Relaxed structures: Cd4Zn2S5Te

In Cd4Zn2S5Te, one Zn atom in 6 (next to 4 S) was replaced by Li or Ga. All runs used one cell of 36 atoms, in which the atoms and the lattice relaxed.

Cd4Zn2S5Te (P3m1), relaxed in HSE06:
{"group": "P3m1", "cell": {"a": 4.14, "c": 20.284}, "sites": [["Cd", "1a", 0, 0, 0.0125], ["Cd", "1a", 0, 0, 0.4972], ["Cd", "1b", "1/3", "2/3", 0.6656], ["Cd", "1c", "2/3", "1/3", 0.3287], ["S", "1a", 0, 0, 0.3719], ["S", "1b", "1/3", "2/3", 0.0555], ["S", "1b", "1/3", "2/3", 0.5402], ["S", "1c", "2/3", "1/3", 0.203], ["S", "1c", "2/3", "1/3", 0.7081], ["Te", "1a", 0, 0, 0.8734], ["Zn", "1b", "1/3", "2/3", 0.1709], ["Zn", "1c", "2/3", "1/3", 0.8231]]}

Li substituting for Zn (next to 4 S) in Cd4Zn2S5Te (P3m1), 1 in 6, relaxed in r2SCAN:
{"group": "P31m", "cell": {"a": 7.144, "c": 20.332}, "sites": [["Cd", "1a", 0, 0, 0.6638], ["Cd", "2b", "1/3", "2/3", 0.6632], ["Cd", "3c", 0, 0.3306, 0.0185], ["Cd", "3c", 0, 0.3325, 0.4947], ["Cd", "3c", 0, 0.6628, 0.3252], ["Li", "1a", 0, 0, 0.1749], ["S", "1a", 0, 0, 0.0553], ["S", "1a", 0, 0, 0.5406], ["S", "2b", "1/3", "2/3", 0.0562], ["S", "2b", "1/3", "2/3", 0.5398], ["S", "3c", 0, 0.3299, 0.3715], ["S", "3c", 0, 0.6458, 0.2024], ["S", "3c", 0, 0.6664, 0.7081], ["Te", "3c", 0, 0.3338, 0.8746], ["Zn", "2b", "1/3", "2/3", 0.1748], ["Zn", "3c", 0, 0.6669, 0.8208]]}

Li substituting for Zn (next to 4 S) in Cd4Zn2S5Te (P3m1), 1 in 6, relaxed in PBEsol:
{"group": "P31m", "cell": {"a": 7.082, "c": 20.135}, "sites": [["Cd", "1a", 0, 0, 0.6637], ["Cd", "2b", "1/3", "2/3", 0.6631], ["Cd", "3c", 0, 0.3302, 0.0183], ["Cd", "3c", 0, 0.3325, 0.4946], ["Cd", "3c", 0, 0.6627, 0.3252], ["Li", "1a", 0, 0, 0.1763], ["S", "1a", 0, 0, 0.0563], ["S", "1a", 0, 0, 0.5402], ["S", "2b", "1/3", "2/3", 0.0562], ["S", "2b", "1/3", "2/3", 0.5394], ["S", "3c", 0, 0.3298, 0.3712], ["S", "3c", 0, 0.6471, 0.2022], ["S", "3c", 0, 0.6664, 0.7078], ["Te", "3c", 0, 0.3337, 0.8752], ["Zn", "2b", "1/3", "2/3", 0.1751], ["Zn", "3c", 0, 0.6668, 0.8209]]}

Li substituting for Zn (next to 4 S) in Cd4Zn2S5Te (P3m1), 1 in 6, relaxed in HSE06:
{"group": "P31m", "cell": {"a": 7.153, "c": 20.446}, "sites": [["Cd", "1a", 0, 0, 0.6624], ["Cd", "2b", "1/3", "2/3", 0.6618], ["Cd", "3c", 0, 0.3312, 0.0205], ["Cd", "3c", 0, 0.3326, 0.494], ["Cd", "3c", 0, 0.6636, 0.3255], ["Li", "1a", 0, 0, 0.1748], ["S", "1a", 0, 0, 0.0549], ["S", "1a", 0, 0, 0.54], ["S", "2b", "1/3", "2/3", 0.0564], ["S", "2b", "1/3", "2/3", 0.5394], ["S", "3c", 0, 0.3305, 0.3717], ["S", "3c", 0, 0.6485, 0.2034], ["S", "3c", 0, 0.6665, 0.707], ["Te", "3c", 0, 0.3337, 0.8752], ["Zn", "2b", "1/3", "2/3", 0.1763], ["Zn", "3c", 0, 0.6667, 0.8193]]}

Ga substituting for Zn (next to 4 S) in Cd4Zn2S5Te (P3m1), 1 in 6, relaxed in r2SCAN:
{"group": "P31m", "cell": {"a": 7.195, "c": 20.184}, "sites": [["Cd", "1a", 0, 0, 0.3339], ["Cd", "2b", "1/3", "2/3", 0.3342], ["Cd", "3c", 0, 0.3338, 0.6704], ["Cd", "3c", 0, 0.6644, 0.9881], ["Cd", "3c", 0, 0.6669, 0.5023], ["Ga", "1a", 0, 0, 0.8261], ["S", "1a", 0, 0, 0.4598], ["S", "1a", 0, 0, 0.9431], ["S", "2b", "1/3", "2/3", 0.4601], ["S", "2b", "1/3", "2/3", 0.9448], ["S", "3c", 0, 0.3335, 0.2917], ["S", "3c", 0, 0.3399, 0.7978], ["S", "3c", 0, 0.6671, 0.6286], ["Te", "3c", 0, 0.6673, 0.1276], ["Zn", "2b", "1/3", "2/3", 0.8292], ["Zn", "3c", 0, 0.3338, 0.1771]]}

Ga substituting for Zn (next to 4 S) in Cd4Zn2S5Te (P3m1), 1 in 6, relaxed in PBEsol:
{"group": "P31m", "cell": {"a": 7.132, "c": 20.032}, "sites": [["Cd", "1a", 0, 0, 0.3342], ["Cd", "2b", "1/3", "2/3", 0.3344], ["Cd", "3c", 0, 0.3332, 0.5021], ["Cd", "3c", 0, 0.3362, 0.9883], ["Cd", "3c", 0, 0.6668, 0.6699], ["Ga", "1a", 0, 0, 0.8267], ["S", "1a", 0, 0, 0.46], ["S", "1a", 0, 0, 0.9441], ["S", "2b", "1/3", "2/3", 0.4601], ["S", "2b", "1/3", "2/3", 0.9447], ["S", "3c", 0, 0.3333, 0.6284], ["S", "3c", 0, 0.6628, 0.7974], ["S", "3c", 0, 0.6665, 0.2921], ["Te", "3c", 0, 0.3327, 0.1274], ["Zn", "2b", "1/3", "2/3", 0.8288], ["Zn", "3c", 0, 0.6661, 0.1773]]}

Ga substituting for Zn (next to 4 S) in Cd4Zn2S5Te (P3m1), 1 in 6, relaxed in HSE06:
{"group": "P31m", "cell": {"a": 7.213, "c": 20.247}, "sites": [["Cd", "1a", 0, 0, 0.6656], ["Cd", "2b", "1/3", "2/3", 0.6655], ["Cd", "3c", 0, 0.3333, 0.4979], ["Cd", "3c", 0, 0.3361, 0.0118], ["Cd", "3c", 0, 0.6669, 0.3303], ["Ga", "1a", 0, 0, 0.1731], ["S", "1a", 0, 0, 0.0566], ["S", "1a", 0, 0, 0.5399], ["S", "2b", "1/3", "2/3", 0.055], ["S", "2b", "1/3", "2/3", 0.5398], ["S", "3c", 0, 0.3335, 0.3716], ["S", "3c", 0, 0.6662, 0.2027], ["S", "3c", 0, 0.6666, 0.7077], ["Te", "3c", 0, 0.3328, 0.8727], ["Zn", "2b", "1/3", "2/3", 0.171], ["Zn", "3c", 0, 0.6662, 0.8226]]}
